Relaxed structures: GaN

A uniaxial stress strained GaN along [001]. Positive strain is tensile. The atoms and the rest of the lattice relaxed, so that the only stress is the imposed one.

GaN (Fm-3m), -2% uniaxial strain along [001], relaxed in r2SCAN (VASP):
{"group": "I4/mmm", "cell": {"a": 3.008, "c": 4.14}, "sites": [["Ga", "2a", 0, 0, 0], ["N", "2b", 0, 0, 0.5]]}

GaN (Fm-3m), -2% uniaxial strain along [001], relaxed in PBEsol (Quantum ESPRESSO):
{"group": "I4/mmm", "cell": {"a": 3.006, "c": 4.137}, "sites": [["Ga", "2a", 0, 0, 0], ["N", "2b", 0, 0, 0.5]]}

GaN (Fm-3m), -2% uniaxial strain along [001], relaxed in rSCAN (GPAW):
{"group": "I4/mmm", "cell": {"a": 3.006, "c": 4.14}, "sites": [["Ga", "2a", 0, 0, 0], ["N", "2b", 0, 0, 0.5]]}

GaN (Fm-3m), -1% uniaxial strain along [001], relaxed in rSCAN (GPAW):
{"group": "I4/mmm", "cell": {"a": 2.996, "c": 4.182}, "sites": [["Ga", "2a", 0, 0, 0], ["N", "2b", 0, 0, 0.5]]}

GaN (Fm-3m), +1% uniaxial strain along [001], relaxed in rSCAN (GPAW):
{"group": "I4/mmm", "cell": {"a": 2.979, "c": 4.267}, "sites": [["Ga", "2a", 0, 0, 0], ["N", "2b", 0, 0, 0.5]]}

GaN (Fm-3m), +2% uniaxial strain along [001], relaxed in rSCAN (GPAW):
{"group": "I4/mmm", "cell": {"a": 2.971, "c": 4.309}, "sites": [["Ga", "2a", 0, 0, 0], ["N", "2b", 0, 0, 0.5]]}

GaN (Fm-3m), +2% uniaxial strain along [001], other dimensions held, relaxed in rSCAN (GPAW):
{"group": "I4/mmm", "cell": {"a": 2.987, "c": 4.309}, "sites": [["Ga", "2a", 0, 0, 0], ["N", "2b", 0, 0, 0.5]]}
